Relaxed structures: NiO

In NiO, a fraction x of the O atoms was replaced by Se. Every composition used one cell of 8 atoms with 4 of these sites, and the atoms and the lattice relaxed.

NiO (P42/mmc), relaxed in AM05 (VASP):
{"group": "P4_2/mmc", "cell": {"a": 2.785, "c": 4.956}, "sites": [["Ni", "2c", 0, 0.5, 0], ["O", "2e", 0, 0, 0.25]]}

NiO (P42/mmc), relaxed in TM (VASP):
{"group": "P4_2/mmc", "cell": {"a": 2.787, "c": 5.021}, "sites": [["Ni", "2c", 0, 0.5, 0], ["O", "2e", 0, 0, 0.25]]}

NiO (P42/mmc), relaxed in HISS (our DFT code):
{"group": "P4_2/mmc", "cell": {"a": 2.793, "c": 4.936}, "sites": [["Ni", "2c", 0, 0.5, 0], ["O", "2e", 0, 0, 0.25]]}

Ni4SeO3 (I-42m), relaxed in PBEsol (our DFT code):
{"group": "I-42m", "cell": {"a": 4.152, "c": 10.656}, "sites": [["Ni", "8i", 0.2299, 0.2299, 0.635], ["O", "2b", 0, 0, 0.5], ["O", "4e", 0, 0, 0.2426], ["Se", "2a", 0, 0, 0]]}

Ni4SeO3 (I-42m), relaxed in AM05 (VASP):
{"group": "I-42m", "cell": {"a": 4.162, "c": 10.648}, "sites": [["Ni", "8i", 0.2296, 0.2296, 0.635], ["O", "2b", 0, 0, 0.5], ["O", "4e", 0, 0, 0.2424], ["Se", "2a", 0, 0, 0]]}

Ni4SeO3 (I-42m), relaxed in r2SCAN+rVV10 (our DFT code):
{"group": "I-42m", "cell": {"a": 4.159, "c": 10.657}, "sites": [["Ni", "8i", 0.2306, 0.2306, 0.8652], ["O", "2a", 0, 0, 0], ["O", "4e", 0, 0, 0.2564], ["Se", "2b", 0, 0, 0.5]]}

Ni4SeO3 (I-42m), relaxed in HISS (our DFT code):
{"group": "I-42m", "cell": {"a": 4.207, "c": 10.565}, "sites": [["Ni", "8i", 0.2291, 0.2291, 0.8652], ["O", "2a", 0, 0, 0], ["O", "4e", 0, 0, 0.2567], ["Se", "2b", 0, 0, 0.5]]}

Ni4SeO3 (I-42m), relaxed in HSE06 (our DFT code):
{"group": "I-42m", "cell": {"a": 4.219, "c": 10.579}, "sites": [["Ni", "8i", 0.2294, 0.2294, 0.8653], ["O", "2a", 0, 0, 0], ["O", "4e", 0, 0, 0.2569], ["Se", "2b", 0, 0, 0.5]]}

Ni2SeO (Fmmm), unstable to distortion according to a learned potential, relaxed in PBEsol (our DFT code):
{"group": "Fmmm", "cell": {"a": 6.054, "b": 6.219, "c": 11.376}, "sites": [["Ni", "8c", 0, 0.25, 0.25], ["Ni", "8g", 0.2004, 0, 0], ["O", "8i", 0, 0, 0.1389], ["Se", "8i", 0, 0, 0.3849]]}

Ni2SeO (Fmmm), unstable to distortion according to a learned potential, relaxed in AM05 (VASP):
{"group": "Fmmm", "cell": {"a": 6.072, "b": 6.244, "c": 11.348}, "sites": [["Ni", "8c", 0, 0.25, 0.25], ["Ni", "8g", 0.1998, 0, 0], ["O", "8i", 0, 0, 0.1391], ["Se", "8i", 0, 0, 0.3851]]}

Ni2SeO (Fmmm), unstable to distortion according to a learned potential, relaxed in TM (VASP):
{"group": "Fmmm", "cell": {"a": 6.088, "b": 6.143, "c": 11.545}, "sites": [["Ni", "8c", 0, 0.25, 0.25], ["Ni", "8g", 0.2053, 0, 0], ["O", "8i", 0, 0, 0.1384], ["Se", "8i", 0, 0, 0.3853]]}

Ni2SeO (Fmmm), unstable to distortion according to a learned potential, relaxed in r2SCAN+rVV10 (our DFT code):
{"group": "Fmmm", "cell": {"a": 6.149, "b": 6.234, "c": 11.33}, "sites": [["Ni", "8c", 0, 0.25, 0.25], ["Ni", "8g", 0.2093, 0, 0], ["O", "8i", 0, 0, 0.1345], ["Se", "8i", 0, 0, 0.3836]]}

Ni2SeO (Fmmm), unstable to distortion according to a learned potential, relaxed in HISS (our DFT code):
{"group": "Fmmm", "cell": {"a": 6.24, "b": 6.288, "c": 11.257}, "sites": [["Ni", "8c", 0, 0.25, 0.25], ["Ni", "8g", 0.2095, 0, 0], ["O", "8i", 0, 0, 0.1346], ["Se", "8i", 0, 0, 0.3837]]}

Ni2SeO (Fmmm), unstable to distortion according to a learned potential, relaxed in HSE06 (our DFT code):
{"group": "Fmmm", "cell": {"a": 6.261, "b": 6.305, "c": 11.271}, "sites": [["Ni", "8c", 0, 0.25, 0.25], ["Ni", "8g", 0.2099, 0, 0.5], ["O", "8i", 0, 0, 0.3651], ["Se", "8i", 0, 0, 0.1162]]}

Ni4Se3O (I-42m), unstable to distortion according to a learned potential, relaxed in PBEsol (our DFT code) (doubtful: it relaxed to a cell whose proportions differ from the given one's by over 8%):
{"group": "I-42m", "cell": {"a": 4.414, "c": 12.283}, "sites": [["Ni", "8i", 0.2105, 0.2105, 0.1126], ["O", "2a", 0, 0, 0], ["Se", "2b", 0, 0, 0.5], ["Se", "4e", 0, 0, 0.271]]}

Ni4Se3O (I-42m), unstable to distortion according to a learned potential, relaxed in AM05 (VASP):
{"group": "I-42m", "cell": {"a": 4.426, "c": 12.26}, "sites": [["Ni", "8i", 0.2105, 0.2105, 0.3874], ["O", "2b", 0, 0, 0.5], ["Se", "2a", 0, 0, 0], ["Se", "4e", 0, 0, 0.2289]]}

Ni4Se3O (I-42m), unstable to distortion according to a learned potential, relaxed in r2SCAN+rVV10 (our DFT code):
{"group": "I-42m", "cell": {"a": 4.566, "c": 11.892}, "sites": [["Ni", "8i", 0.2231, 0.2231, 0.1139], ["O", "2a", 0, 0, 0], ["Se", "2b", 0, 0, 0.5], ["Se", "4e", 0, 0, 0.2641]]}

Ni4Se3O (I-42m), unstable to distortion according to a learned potential, relaxed in HISS (our DFT code):
{"group": "I-42m", "cell": {"a": 4.645, "c": 11.779}, "sites": [["Ni", "8i", 0.2258, 0.2258, 0.1145], ["O", "2a", 0, 0, 0], ["Se", "2b", 0, 0, 0.5], ["Se", "4e", 0, 0, 0.262]]}

Ni4Se3O (I-42m), unstable to distortion according to a learned potential, relaxed in HSE06 (our DFT code):
{"group": "I-42m", "cell": {"a": 4.655, "c": 11.792}, "sites": [["Ni", "8i", 0.2258, 0.2258, 0.3855], ["O", "2b", 0, 0, 0.5], ["Se", "2a", 0, 0, 0], ["Se", "4e", 0, 0, 0.2379]]}

NiSe (P42/mmc), relaxed in AM05 (VASP):
{"group": "P4_2/mmc", "cell": {"a": 3.526, "c": 5.883}, "sites": [["Ni", "2c", 0, 0.5, 0], ["Se", "2e", 0, 0, 0.25]]}

NiSe (P42/mmc), relaxed in TM (VASP):
{"group": "P4_2/mmc", "cell": {"a": 3.442, "c": 6.121}, "sites": [["Ni", "2c", 0, 0.5, 0], ["Se", "2e", 0, 0, 0.25]]}

NiSe (P42/mmc), relaxed in r2SCAN+rVV10 (our DFT code):
{"group": "P4_2/mmc", "cell": {"a": 3.46, "c": 6.096}, "sites": [["Ni", "2c", 0, 0.5, 0], ["Se", "2e", 0, 0, 0.25]]}

NiSe (P42/mmc), relaxed in HISS (our DFT code):
{"group": "P4_2/mmc", "cell": {"a": 3.49, "c": 6.099}, "sites": [["Ni", "2c", 0, 0.5, 0], ["Se", "2e", 0, 0, 0.25]]}

NiSe (P42/mmc), relaxed in HSE06 (our DFT code):
{"group": "P4_2/mmc", "cell": {"a": 3.505, "c": 6.093}, "sites": [["Ni", "2c", 0, 0.5, 0], ["Se", "2e", 0, 0, 0.25]]}
